Relaxed structures: CaBe2N2

Films of CaBe2N2 with (100) faces were cut to different thicknesses. Each has the bulk's composition, and bare surfaces. The in-plane lattice was held at the bulk's, and all atoms relaxed.

CaBe2N2 (I4/mcm), relaxed in HSE06:
{"group": "I4/mcm", "cell": {"a": 5.524, "c": 6.856}, "sites": [["Be", "8h", 0.126, 0.374, 0], ["Ca", "4a", 0, 0, 0.25], ["N", "8h", 0.1694, 0.3306, 0.5]]}

CaBe2N2 (I4/mcm), relaxed in r2SCAN+D4:
{"group": "I4/mcm", "cell": {"a": 5.523, "c": 6.796}, "sites": [["Be", "8h", 0.1258, 0.3742, 0], ["Ca", "4a", 0, 0, 0.25], ["N", "8h", 0.1696, 0.3304, 0.5]]}

The (100) surface of CaBe2N2 (I4/mcm), 5.5 Å film, relaxed in HSE06:
20
Lattice="5.5235 0 0 0 6.8575 0 0 0 17.6462" pbc="T T F"
Be 0.201 0 6.746
N 4.225 0 6.721
N 1.299 3.429 6.721
Be 5.323 3.429 6.746
Ca 2.762 1.714 7.213
Ca 2.762 5.143 7.213
N 1.034 0 8.063
N 4.489 3.429 8.063
Be 4.731 0 8.292
Be 0.793 3.429 8.292
Be 1.969 0 9.354
Be 3.555 3.429 9.354
N 3.796 0 9.583
N 1.728 3.429 9.583
Ca 0 1.714 10.433
Ca 0 5.143 10.433
N 1.463 0 10.925
Be 2.962 0 10.9
Be 2.561 3.429 10.9
N 4.06 3.429 10.925

The (100) surface of CaBe2N2 (I4/mcm), 5.5 Å film, relaxed in PBEsol:
20
Lattice="5.535 0 0 0 6.7276 0 0 0 17.6462" pbc="T T F"
Be 0.213 0 6.728
N 4.236 0 6.712
N 1.299 3.364 6.712
Be 5.322 3.364 6.728
Ca 2.767 1.682 7.239
Ca 2.767 5.046 7.239
N 1.029 0 8.076
N 4.506 3.364 8.076
Be 4.755 0 8.285
Be 0.78 3.364 8.285
Be 1.987 0 9.361
Be 3.548 3.364 9.361
N 3.797 0 9.57
N 1.738 3.364 9.57
Ca 0 1.682 10.407
Ca 0 5.046 10.407
N 1.468 0 10.934
Be 2.981 0 10.919
Be 2.554 3.364 10.919
N 4.067 3.364 10.934

The (100) surface of CaBe2N2 (I4/mcm), 5.5 Å film, relaxed in r2SCAN:
20
Lattice="5.5342 0 0 0 6.8428 0 0 0 17.6462" pbc="T T F"
Be 0.208 0 6.739
N 4.238 0 6.718
N 1.297 3.421 6.718
Be 5.326 3.421 6.739
Ca 2.767 1.711 7.214
Ca 2.767 5.132 7.214
N 1.038 0 8.065
N 4.496 3.421 8.065
Be 4.744 0 8.29
Be 0.79 3.421 8.29
Be 1.977 0 9.356
Be 3.557 3.421 9.356
N 3.805 0 9.581
N 1.729 3.421 9.581
Ca 0 1.711 10.432
Ca 0 5.132 10.432
N 1.471 0 10.928
Be 2.975 0 10.907
Be 2.559 3.421 10.907
N 4.064 3.421 10.928

The (100) surface of CaBe2N2 (I4/mcm), 5.5 Å film, relaxed in r2SCAN+D4:
20
Lattice="5.523 0 0 0 6.7954 0 0 0 17.6462" pbc="T T F"
Be 0.215 0 6.738
N 4.234 0 6.716
N 1.289 3.398 6.716
Be 5.308 3.398 6.738
Ca 2.761 1.699 7.217
Ca 2.761 5.097 7.217
N 1.037 0 8.07
N 4.486 3.398 8.07
Be 4.741 0 8.288
Be 0.782 3.398 8.288
Be 1.979 0 9.358
Be 3.544 3.398 9.358
N 3.799 0 9.576
N 1.724 3.398 9.576
Ca 0 1.699 10.429
Ca 0 5.097 10.429
N 1.473 0 10.93
Be 2.976 0 10.908
Be 2.547 3.398 10.908
N 4.05 3.398 10.93

The (100) surface of CaBe2N2 (I4/mcm), 8.3 Å film, relaxed in HSE06:
30
Lattice="5.5235 0 0 0 6.8575 0 0 0 20.4137" pbc="T T F"
N 4.291 0 6.635
N 1.232 3.429 6.635
Be 0.272 0 6.728
Be 5.252 3.429 6.728
Ca 2.762 1.714 7.187
Ca 2.762 5.143 7.187
N 1.062 0 8.109
N 4.461 3.429 8.109
Be 4.739 0 8.195
Be 0.785 3.429 8.195
Be 2.14 0 9.384
Be 3.384 3.429 9.384
N 3.814 0 9.452
N 1.709 3.429 9.452
Ca 0 1.714 10.207
Ca 0 5.143 10.207
N 1.709 0 10.962
Be 3.384 0 11.03
Be 2.14 3.429 11.03
N 3.814 3.429 10.962
Be 0.785 0 12.218
Be 4.739 3.429 12.218
N 4.461 0 12.305
N 1.062 3.429 12.305
Ca 2.762 1.714 13.227
Ca 2.762 5.143 13.227
Be 5.252 0 13.686
Be 0.272 3.429 13.686
N 1.232 0 13.779
N 4.291 3.429 13.779

The (100) surface of CaBe2N2 (I4/mcm), 8.3 Å film, relaxed in PBEsol:
30
Lattice="5.535 0 0 0 6.7276 0 0 0 20.4137" pbc="T T F"
N 4.297 0 6.628
N 1.238 3.364 6.628
Be 0.28 0 6.704
Be 5.255 3.364 6.704
Ca 2.767 1.682 7.211
Ca 2.767 5.046 7.211
N 1.054 0 8.117
N 4.481 3.364 8.117
Be 4.768 0 8.191
Be 0.767 3.364 8.191
Be 2.14 0 9.387
N 3.819 0 9.442
N 1.716 3.364 9.442
Be 3.395 3.364 9.387
Ca 0 1.682 10.207
Ca 0 5.046 10.207
N 1.716 0 10.971
Be 3.395 0 11.027
Be 2.14 3.364 11.027
N 3.819 3.364 10.971
Be 0.767 0 12.223
Be 4.768 3.364 12.223
N 4.481 0 12.297
N 1.054 3.364 12.297
Ca 2.767 1.682 13.202
Ca 2.767 5.046 13.202
Be 5.255 0 13.709
Be 0.28 3.364 13.709
N 1.238 0 13.785
N 4.297 3.364 13.785

The (100) surface of CaBe2N2 (I4/mcm), 8.3 Å film, relaxed in r2SCAN:
30
Lattice="5.5342 0 0 0 6.8428 0 0 0 20.4137" pbc="T T F"
N 4.301 0 6.631
N 1.233 3.421 6.631
Be 0.277 0 6.718
Be 5.257 3.421 6.718
Ca 2.767 1.711 7.183
Ca 2.767 5.132 7.183
N 1.064 0 8.109
N 4.47 3.421 8.109
Be 4.75 0 8.192
Be 0.784 3.421 8.192
Be 2.144 0 9.384
N 3.822 0 9.449
N 1.712 3.421 9.449
Be 3.39 3.421 9.384
Ca 0 1.711 10.207
Ca 0 5.132 10.207
N 1.712 0 10.964
Be 3.39 0 11.03
Be 2.144 3.421 11.03
N 3.822 3.421 10.964
Be 0.784 0 12.222
Be 4.75 3.421 12.222
N 4.47 0 12.305
N 1.064 3.421 12.305
Ca 2.767 1.711 13.23
Ca 2.767 5.132 13.23
Be 5.257 0 13.695
Be 0.277 3.421 13.695
N 1.233 0 13.783
N 4.301 3.421 13.783

The (100) surface of CaBe2N2 (I4/mcm), 8.3 Å film, relaxed in r2SCAN+D4:
30
Lattice="5.523 0 0 0 6.7954 0 0 0 20.4137" pbc="T T F"
N 4.295 0 6.633
N 1.228 3.398 6.633
Be 0.28 0 6.72
Be 5.243 3.398 6.72
Ca 2.761 1.699 7.192
Ca 2.761 5.097 7.192
N 1.059 0 8.116
N 4.464 3.398 8.116
Be 4.745 0 8.193
Be 0.778 3.398 8.193
Be 2.139 0 9.387
N 3.813 0 9.447
N 1.71 3.398 9.447
Be 3.384 3.398 9.387
Ca 0 1.699 10.207
Ca 0 5.097 10.207
N 1.71 0 10.967
Be 3.384 0 11.027
Be 2.139 3.398 11.027
N 3.813 3.398 10.967
Be 0.778 0 12.22
Be 4.745 3.398 12.22
N 4.464 0 12.298
N 1.059 3.398 12.298
Ca 2.761 1.699 13.221
Ca 2.761 5.097 13.221
Be 5.243 0 13.694
Be 0.28 3.398 13.694
N 1.228 0 13.781
N 4.295 3.398 13.781

The (100) surface of CaBe2N2 (I4/mcm), 11.1 Å film, relaxed in HSE06:
40
Lattice="5.5235 0 0 0 6.8575 0 0 0 23.1812" pbc="T T F"
N 4.27 0 6.603
N 1.253 3.429 6.603
Be 0.248 0 6.716
Be 5.276 3.429 6.716
Ca 2.762 1.714 7.217
Ca 2.762 5.143 7.217
N 0.988 0 8.134
N 4.535 3.429 8.134
Be 4.703 0 8.167
Be 0.821 3.429 8.167
Be 2.064 0 9.388
N 3.72 0 9.375
N 1.804 3.429 9.375
Be 3.46 3.429 9.388
Ca 0 1.714 10.18
Ca 0 5.143 10.18
Be 3.352 0 10.945
Be 2.171 3.429 10.945
N 1.669 0 11.02
N 3.854 3.429 11.02
Be 0.591 0 12.237
N 4.431 0 12.161
N 1.093 3.429 12.161
Be 4.933 3.429 12.237
Ca 2.762 1.714 13.001
Ca 2.762 5.143 13.001
N 0.958 0 13.807
Be 4.825 0 13.794
Be 0.698 3.429 13.794
N 4.565 3.429 13.807
Be 1.941 0 15.014
N 3.75 0 15.048
N 1.774 3.429 15.048
Be 3.583 3.429 15.014
Ca 0 1.714 15.964
Ca 0 5.143 15.964
Be 3.009 0 16.466
Be 2.514 3.429 16.466
N 1.509 0 16.578
N 4.015 3.429 16.578

The (100) surface of CaBe2N2 (I4/mcm), 11.1 Å film, relaxed in PBEsol:
40
Lattice="5.535 0 0 0 6.7276 0 0 0 23.1812" pbc="T T F"
N 4.279 0 6.595
N 1.256 3.364 6.595
Be 0.26 0 6.691
Be 5.275 3.364 6.691
Ca 2.767 1.682 7.235
Ca 2.767 5.046 7.235
N 0.988 0 8.136
N 4.546 3.364 8.136
Be 4.732 0 8.161
Be 0.803 3.364 8.161
Be 2.07 0 9.387
N 3.731 0 9.365
N 1.804 3.364 9.365
Be 3.465 3.364 9.387
Ca 0 1.682 10.181
Ca 0 5.046 10.181
Be 3.364 0 10.941
Be 2.171 3.364 10.941
N 1.678 0 11.024
N 3.857 3.364 11.024
Be 0.596 0 12.241
N 4.446 0 12.157
N 1.089 3.364 12.157
Be 4.938 3.364 12.241
Ca 2.767 1.682 13.001
Ca 2.767 5.046 13.001
N 0.964 0 13.816
Be 4.837 0 13.794
Be 0.698 3.364 13.794
N 4.571 3.364 13.816
Be 1.965 0 15.02
N 3.756 0 15.045
N 1.779 3.364 15.045
Be 3.57 3.364 15.02
Ca 0 1.682 15.946
Ca 0 5.046 15.946
Be 3.027 0 16.49
Be 2.508 3.364 16.49
N 1.512 0 16.586
N 4.023 3.364 16.586

The (100) surface of CaBe2N2 (I4/mcm), 11.1 Å film, relaxed in r2SCAN:
40
Lattice="5.5342 0 0 0 6.8428 0 0 0 23.1812" pbc="T T F"
N 4.282 0 6.596
N 1.252 3.421 6.596
Be 0.255 0 6.704
Be 5.279 3.421 6.704
Ca 2.767 1.711 7.21
Ca 2.767 5.132 7.21
N 0.992 0 8.13
N 4.542 3.421 8.13
Be 4.715 0 8.161
Be 0.819 3.421 8.161
Be 2.071 0 9.385
N 3.731 0 9.37
N 1.804 3.421 9.37
Be 3.463 3.421 9.385
Ca 0 1.711 10.177
Ca 0 5.132 10.177
Be 3.362 0 10.943
Be 2.172 3.421 10.943
N 1.675 0 11.02
N 3.859 3.421 11.02
Be 0.595 0 12.238
N 4.442 0 12.161
N 1.092 3.421 12.161
Be 4.939 3.421 12.238
Ca 2.767 1.711 13.004
Ca 2.767 5.132 13.004
N 0.964 0 13.811
Be 4.838 0 13.797
Be 0.696 3.421 13.797
N 4.571 3.421 13.811
Be 1.948 0 15.02
Be 3.586 3.421 15.02
N 3.759 0 15.051
N 1.775 3.421 15.051
Ca 0 1.711 15.971
Ca 0 5.132 15.971
Be 3.022 0 16.478
Be 2.512 3.421 16.478
N 1.515 0 16.585
N 4.019 3.421 16.585

The (100) surface of CaBe2N2 (I4/mcm), 11.1 Å film, relaxed in r2SCAN+D4:
40
Lattice="5.523 0 0 0 6.7954 0 0 0 23.1812" pbc="T T F"
N 4.277 0 6.602
N 1.246 3.398 6.602
Be 0.259 0 6.708
Be 5.264 3.398 6.708
Ca 2.761 1.699 7.22
Ca 2.761 5.097 7.22
N 0.991 0 8.138
N 4.532 3.398 8.138
Be 4.712 0 8.165
Be 0.811 3.398 8.165
Be 2.069 0 9.39
N 3.726 0 9.372
N 1.797 3.398 9.372
Be 3.454 3.398 9.39
Ca 0 1.699 10.182
Ca 0 5.097 10.182
Be 3.358 0 10.942
Be 2.165 3.398 10.942
N 1.676 0 11.023
N 3.847 3.398 11.023
Be 0.597 0 12.239
N 4.438 0 12.158
N 1.085 3.398 12.158
Be 4.926 3.398 12.239
Ca 2.761 1.699 12.999
Ca 2.761 5.097 12.999
N 0.964 0 13.809
Be 4.831 0 13.791
Be 0.692 3.398 13.791
N 4.559 3.398 13.809
Be 1.951 0 15.016
N 3.753 0 15.043
N 1.77 3.398 15.043
Be 3.572 3.398 15.016
Ca 0 1.699 15.961
Ca 0 5.097 15.961
Be 3.021 0 16.473
Be 2.502 3.398 16.473
N 1.515 0 16.58
N 4.008 3.398 16.58
